Computed properties of Ni4CuAl5 (P4/m)

The starting structure is that of NiAl (Pm-3m), with 1/5 of the Ni replaced by Cu in one ordered arrangement.

We optimised the atoms and lattice with plane-wave r2SCAN in VASP, keeping the symmetry. For comparison we relaxed it with the machine-learned potential SevenNet-0 and LDA (GPAW).

Computing times, on virtual CPUs of a shared Intel Xeon server
Method | k-points | One run
r2SCAN (VASP) | 5×5×10 | not given
r2SCAN (GPAW) | 5×5×10 | 3.9 min on 8 CPUs
LDA (GPAW) | 5×5×10 | 3.7 min on 2 CPUs
TPSS (VASP) | 5×5×10 | not given
SevenNet-0 | n/a | under 1 s on 1 CPU
One run is the wall time to compute the 10-atom cell from scratch, at fixed geometry with those k-points, plus any analysis of its bands, orbitals and charges, which differs between methods.

The properties listed below are for a state with no moment on Ni. The density of states is a broadened average over interpolated bands, and can be 20% or more from the value at the Fermi level itself. A review of the runs doubts the density of states, as the average over energy may be far from the value at the Fermi level itself, and can even change the other way.

data_Ni4CuAl5
_symmetry_space_group_name_H-M 'P4/m'
_symmetry_Int_Tables_number 83
_cell_length_a 6.473
_cell_length_b 6.473
_cell_length_c 2.847
_cell_angle_alpha 90
_cell_angle_beta 90
_cell_angle_gamma 90
loop_
_atom_site_label
_atom_site_fract_x
_atom_site_fract_y
_atom_site_fract_z
Al1 0.5 0.5 0.5
Al2 0.1014 0.3093 0.5
Ni1 0.3948 0.2028 0
Cu1 0 0 0

At 0 K, SevenNet-0 finds almost no stiffness against one strain.

Method | Formation energy (eV/atom) | Volume per atom (Å³) | Density of states at E_F (states/eV per atom)
r2SCAN | −0.616 | 11.93 | 0.34
SevenNet-0 | −0.587 | 12.30 | n/a
LDA | −0.620 | 11.59 | 0.34

It has no band gap in r2SCAN, and the states at the Fermi level are mainly Ni d.

A sample of this composition has been made, with a cell that fits Pm-3m (Garcia-Galan et al., 2002).